Relaxed structures: AgP3O8

In AgP3O8, one Ag atom in 4 was replaced by Cu, Cd or Pt. All runs used one cell of 48 atoms, in which the atoms and the lattice relaxed.

AgP3O8 (C2/m), relaxed in r2SCAN+D3(BJ) (doubtful: it relaxed to a cell whose proportions differ from the given one's by over 8%):
{"group": "C2/m", "cell": {"a": 7.519, "b": 4.857, "c": 7.463, "beta": 90.47}, "sites": [["Ag", "2a", 0, 0, 0], ["O", "4i", 0.2167, 0, 0.4615], ["O", "4i", 0.2193, 0.5, 0.8806], ["O", "8j", 0.0278, 0.2436, 0.6621], ["P", "2c", 0, 0, 0.5], ["P", "4i", 0.1496, 0.5, 0.6956]]}

Cu substituting for Ag in AgP3O8 (C2/m), 1 in 4, relaxed in HSE06:
{"group": "C2/m", "cell": {"a": 15.464, "b": 9.625, "c": 10.421, "beta": 127.87}, "sites": [["Ag", "2b", 0, 0.5, 0], ["Ag", "4e", 0.25, 0.25, 0], ["Cu", "2a", 0, 0, 0], ["O", "4i", 0.0199, 0, 0.8341], ["O", "4i", 0.0563, 0.5, 0.8601], ["O", "4i", 0.1223, 0.5, 0.4349], ["O", "4i", 0.1312, 0, 0.4764], ["O", "8j", 0.0417, 0.1282, 0.6455], ["O", "8j", 0.0433, 0.3715, 0.6444], ["O", "8j", 0.1237, 0.2519, 0.546], ["O", "8j", 0.2028, 0.3789, 0.3314], ["O", "8j", 0.2077, 0.2119, 0.1548], ["O", "8j", 0.2115, 0.1247, 0.3814], ["P", "4h", 0, 0.2502, 0.5], ["P", "4i", 0.0037, 0.5, 0.6848], ["P", "4i", 0.0084, 0, 0.3294], ["P", "4i", 0.2451, 0.5, 0.4771], ["P", "8j", 0.249, 0.2607, 0.6764]]}

Cu substituting for Ag in AgP3O8 (C2/m), 1 in 4, relaxed in PBEsol:
{"group": "C2/m", "cell": {"a": 15.361, "b": 9.726, "c": 10.317, "beta": 129.59}, "sites": [["Ag", "2b", 0, 0.5, 0], ["Ag", "4e", 0.25, 0.25, 0], ["Cu", "2a", 0, 0, 0], ["O", "4i", 0.0367, 0, 0.8567], ["O", "4i", 0.0539, 0.5, 0.8606], ["O", "4i", 0.1246, 0.5, 0.4608], ["O", "4i", 0.1293, 0, 0.4651], ["O", "8j", 0.0487, 0.1273, 0.6541], ["O", "8j", 0.0507, 0.3704, 0.6511], ["O", "8j", 0.1253, 0.2474, 0.5432], ["O", "8j", 0.1952, 0.2516, 0.1375], ["O", "8j", 0.1969, 0.378, 0.3476], ["O", "8j", 0.2003, 0.121, 0.3491], ["P", "4h", 0, 0.2482, 0.5], ["P", "4i", 0, 0, 0.3164], ["P", "4i", 0.0056, 0.5, 0.6823], ["P", "4i", 0.248, 0.5, 0.4989], ["P", "8j", 0.2441, 0.2508, 0.3163]]}

Cu substituting for Ag in AgP3O8 (C2/m), 1 in 4, relaxed in r2SCAN:
{"group": "C2/m", "cell": {"a": 15.317, "b": 9.662, "c": 10.322, "beta": 130.64}, "sites": [["Ag", "2b", 0, 0.5, 0], ["Ag", "4e", 0.25, 0.25, 0], ["Cu", "2a", 0, 0, 0], ["O", "4i", 0.0313, 0, 0.8478], ["O", "4i", 0.0715, 0.5, 0.878], ["O", "4i", 0.1198, 0.5, 0.4369], ["O", "4i", 0.1306, 0, 0.4806], ["O", "8j", 0.0506, 0.1279, 0.6546], ["O", "8j", 0.0526, 0.3716, 0.6533], ["O", "8j", 0.1256, 0.2518, 0.544], ["O", "8j", 0.1924, 0.3785, 0.3216], ["O", "8j", 0.1928, 0.2127, 0.1377], ["O", "8j", 0.2033, 0.1247, 0.3736], ["P", "4h", 0, 0.2503, 0.5], ["P", "4i", 0.0007, 0, 0.3217], ["P", "4i", 0.0132, 0.5, 0.6944], ["P", "4i", 0.2441, 0.5, 0.4763], ["P", "8j", 0.2419, 0.2394, 0.3145]]}

Cu substituting for Ag in AgP3O8 (C2/m), 1 in 4, relaxed in r2SCAN+D3(BJ) (doubtful: it relaxed to a cell whose proportions differ from the given one's by over 8%):
{"group": "C2/m", "cell": {"a": 15.186, "b": 9.664, "c": 10.286, "beta": 132.06}, "sites": [["Ag", "2b", 0, 0.5, 0], ["Ag", "4e", 0.25, 0.25, 0], ["Cu", "2a", 0, 0, 0], ["O", "4i", 0.0388, 0, 0.8555], ["O", "4i", 0.0787, 0.5, 0.8854], ["O", "4i", 0.119, 0.5, 0.4405], ["O", "4i", 0.1303, 0, 0.4813], ["O", "8j", 0.0556, 0.1278, 0.6589], ["O", "8j", 0.0577, 0.3715, 0.6575], ["O", "8j", 0.1267, 0.2514, 0.5429], ["O", "8j", 0.1842, 0.2175, 0.1286], ["O", "8j", 0.1869, 0.3786, 0.3194], ["O", "8j", 0.1982, 0.1242, 0.3672], ["P", "4h", 0, 0.25, 0.5], ["P", "4i", 0.0041, 0, 0.6829], ["P", "4i", 0.0181, 0.5, 0.6983], ["P", "4i", 0.244, 0.5, 0.4783], ["P", "8j", 0.2366, 0.2406, 0.3097]]}

Cd substituting for Ag in AgP3O8 (C2/m), 1 in 4, spin-polarized, relaxed in HSE06:
{"group": "C2/m", "cell": {"a": 15.378, "b": 9.668, "c": 10.751, "beta": 130.05}, "sites": [["Ag", "2b", 0, 0.5, 0], ["Ag", "4e", 0.25, 0.25, 0], ["Cd", "2a", 0, 0, 0], ["O", "4i", 0.0476, 0.5, 0.8454], ["O", "4i", 0.0627, 0, 0.8532], ["O", "4i", 0.122, 0, 0.4493], ["O", "4i", 0.1266, 0.5, 0.4607], ["O", "8j", 0.0492, 0.3721, 0.6455], ["O", "8j", 0.0502, 0.129, 0.6443], ["O", "8j", 0.124, 0.2507, 0.5406], ["O", "8j", 0.1998, 0.1216, 0.3495], ["O", "8j", 0.2008, 0.2569, 0.1535], ["O", "8j", 0.2033, 0.3783, 0.3603], ["P", "4h", 0, 0.2508, 0.5], ["P", "4i", 0.0036, 0.5, 0.6766], ["P", "4i", 0.0089, 0, 0.6798], ["P", "4i", 0.248, 0, 0.4949], ["P", "8j", 0.246, 0.252, 0.3229]]}

Cd substituting for Ag in AgP3O8 (C2/m), 1 in 4, spin-polarized, relaxed in PBEsol:
{"group": "C2/m", "cell": {"a": 15.311, "b": 9.732, "c": 10.575, "beta": 131.4}, "sites": [["Ag", "2b", 0, 0.5, 0], ["Ag", "4e", 0.25, 0.25, 0], ["Cd", "2a", 0, 0, 0], ["O", "4i", 0.0533, 0.5, 0.8571], ["O", "4i", 0.073, 0, 0.8694], ["O", "4i", 0.1206, 0, 0.4495], ["O", "4i", 0.1267, 0.5, 0.4665], ["O", "8j", 0.0555, 0.3721, 0.6532], ["O", "8j", 0.0568, 0.1292, 0.6521], ["O", "8j", 0.1244, 0.2503, 0.5369], ["O", "8j", 0.1927, 0.1213, 0.3384], ["O", "8j", 0.1935, 0.261, 0.1402], ["O", "8j", 0.1977, 0.378, 0.3558], ["P", "4h", 0, 0.2507, 0.5], ["P", "4i", 0.0077, 0.5, 0.6822], ["P", "4i", 0.0149, 0, 0.6881], ["P", "4i", 0.2473, 0, 0.4922], ["P", "8j", 0.2414, 0.2532, 0.3164]]}

Cd substituting for Ag in AgP3O8 (C2/m), 1 in 4, spin-polarized, relaxed in r2SCAN:
{"group": "C2/m", "cell": {"a": 15.196, "b": 9.712, "c": 10.688, "beta": 133.24}, "sites": [["Ag", "2b", 0, 0.5, 0], ["Ag", "4e", 0.25, 0.25, 0], ["Cd", "2a", 0, 0, 0], ["O", "4i", 0.0662, 0.5, 0.8647], ["O", "4i", 0.0799, 0, 0.8718], ["O", "4i", 0.1201, 0, 0.4532], ["O", "4i", 0.1243, 0.5, 0.462], ["O", "8j", 0.0606, 0.3723, 0.6557], ["O", "8j", 0.0616, 0.1289, 0.6544], ["O", "8j", 0.1257, 0.2507, 0.5377], ["O", "8j", 0.1831, 0.254, 0.1351], ["O", "8j", 0.1889, 0.122, 0.3416], ["O", "8j", 0.1917, 0.3784, 0.3483], ["P", "4h", 0, 0.2507, 0.5], ["P", "4i", 0.0151, 0.5, 0.6875], ["P", "4i", 0.0199, 0, 0.69], ["P", "4i", 0.2484, 0, 0.4968], ["P", "8j", 0.2351, 0.2513, 0.3129]]}

Cd substituting for Ag in AgP3O8 (C2/m), 1 in 4, spin-polarized, relaxed in r2SCAN+D3(BJ) (doubtful: it relaxed to a cell whose proportions differ from the given one's by over 8%):
{"group": "C2/m", "cell": {"a": 15.059, "b": 9.71, "c": 10.592, "beta": 134.6}, "sites": [["Ag", "2b", 0, 0.5, 0], ["Ag", "4e", 0.25, 0.25, 0], ["Cd", "2a", 0, 0, 0], ["O", "4i", 0.1613, 0, 0.5389], ["O", "4i", 0.1627, 0.5, 0.5433], ["O", "4i", 0.204, 0.5, 0.123], ["O", "4i", 0.2098, 0, 0.1186], ["O", "8j", 0.0454, 0.2506, 0.8758], ["O", "8j", 0.0904, 0.2492, 0.4634], ["O", "8j", 0.0912, 0.3711, 0.6599], ["O", "8j", 0.0931, 0.1278, 0.6611], ["O", "8j", 0.1564, 0.3788, 0.3399], ["O", "8j", 0.1571, 0.1224, 0.3395], ["P", "4h", 0, 0.2493, 0.5], ["P", "4i", 0.1683, 0.5, 0.6954], ["P", "4i", 0.1708, 0, 0.6945], ["P", "4i", 0.2498, 0.5, 0.5006], ["P", "8j", 0.0796, 0.2504, 0.3069]]}

Pt substituting for Ag in AgP3O8 (C2/m), 1 in 4, spin-polarized, relaxed in HSE06:
{"group": "C2/m", "cell": {"a": 15.453, "b": 9.632, "c": 10.539, "beta": 127.49}, "sites": [["Ag", "2b", 0, 0.5, 0], ["Ag", "4e", 0.25, 0.25, 0], ["O", "4i", 0.0331, 0.5, 0.8337], ["O", "4i", 0.0451, 0, 0.8524], ["O", "4i", 0.1257, 0, 0.4408], ["O", "4i", 0.1274, 0.5, 0.4701], ["O", "8j", 0.0422, 0.127, 0.6442], ["O", "8j", 0.0433, 0.3704, 0.6415], ["O", "8j", 0.1227, 0.2448, 0.5428], ["O", "8j", 0.207, 0.1206, 0.3397], ["O", "8j", 0.2094, 0.3757, 0.3772], ["O", "8j", 0.2121, 0.2826, 0.1606], ["P", "4h", 0, 0.2479, 0.5], ["P", "4i", 0.0009, 0, 0.319], ["P", "4i", 0.004, 0.5, 0.3316], ["P", "4i", 0.2488, 0, 0.4832], ["P", "8j", 0.2474, 0.2403, 0.6735], ["Pt", "2a", 0, 0, 0]]}

Pt substituting for Ag in AgP3O8 (C2/m), 1 in 4, spin-polarized, relaxed in PBEsol:
{"group": "C2/m", "cell": {"a": 15.406, "b": 9.68, "c": 10.376, "beta": 129.44}, "sites": [["Ag", "2b", 0, 0.5, 0], ["Ag", "4e", 0.25, 0.25, 0], ["O", "4i", 0.0422, 0.5, 0.8474], ["O", "4i", 0.0583, 0, 0.8709], ["O", "4i", 0.1239, 0, 0.4394], ["O", "4i", 0.1269, 0.5, 0.4758], ["O", "8j", 0.0496, 0.1269, 0.6527], ["O", "8j", 0.0506, 0.3702, 0.6498], ["O", "8j", 0.1233, 0.2444, 0.5393], ["O", "8j", 0.1992, 0.1204, 0.3263], ["O", "8j", 0.2032, 0.2895, 0.1466], ["O", "8j", 0.2034, 0.3747, 0.3738], ["P", "4h", 0, 0.2476, 0.5], ["P", "4i", 0.0015, 0.5, 0.6746], ["P", "4i", 0.006, 0, 0.6901], ["P", "4i", 0.2479, 0, 0.4791], ["P", "8j", 0.247, 0.2614, 0.3192], ["Pt", "2a", 0, 0, 0]]}

Pt substituting for Ag in AgP3O8 (C2/m), 1 in 4, spin-polarized, relaxed in r2SCAN:
{"group": "C2/m", "cell": {"a": 15.291, "b": 9.669, "c": 10.445, "beta": 130.71}, "sites": [["Ag", "2b", 0, 0.5, 0], ["Ag", "4e", 0.25, 0.25, 0], ["O", "4i", 0.0505, 0.5, 0.8524], ["O", "4i", 0.0603, 0, 0.87], ["O", "4i", 0.1239, 0, 0.4442], ["O", "4i", 0.1253, 0.5, 0.472], ["O", "8j", 0.0525, 0.1267, 0.6539], ["O", "8j", 0.0539, 0.3705, 0.6513], ["O", "8j", 0.1246, 0.2451, 0.5401], ["O", "8j", 0.1962, 0.2822, 0.1428], ["O", "8j", 0.1963, 0.1205, 0.3297], ["O", "8j", 0.1993, 0.3753, 0.3677], ["P", "4h", 0, 0.248, 0.5], ["P", "4i", 0.0065, 0.5, 0.6785], ["P", "4i", 0.0088, 0, 0.6902], ["P", "4i", 0.2488, 0, 0.4837], ["P", "8j", 0.2426, 0.2595, 0.3166], ["Pt", "2a", 0, 0, 0]]}

Pt substituting for Ag in AgP3O8 (C2/m), 1 in 4, spin-polarized, relaxed in r2SCAN+D3(BJ) (doubtful: it relaxed to a cell whose proportions differ from the given one's by over 8%):
{"group": "C2/m", "cell": {"a": 15.162, "b": 9.671, "c": 10.405, "beta": 132.11}, "sites": [["Ag", "2b", 0, 0.5, 0], ["Ag", "4e", 0.25, 0.25, 0], ["O", "4i", 0.0597, 0.5, 0.8619], ["O", "4i", 0.0658, 0, 0.8761], ["O", "4i", 0.1237, 0, 0.4489], ["O", "4i", 0.1241, 0.5, 0.4713], ["O", "8j", 0.0574, 0.1268, 0.6581], ["O", "8j", 0.059, 0.3706, 0.6556], ["O", "8j", 0.1255, 0.2456, 0.5389], ["O", "8j", 0.1879, 0.2774, 0.134], ["O", "8j", 0.1914, 0.1205, 0.3286], ["O", "8j", 0.1938, 0.3758, 0.3604], ["P", "4h", 0, 0.2482, 0.5], ["P", "4i", 0.012, 0.5, 0.684], ["P", "4i", 0.0131, 0, 0.6935], ["P", "4i", 0.2493, 0, 0.4867], ["P", "8j", 0.2374, 0.258, 0.312], ["Pt", "2a", 0, 0, 0]]}
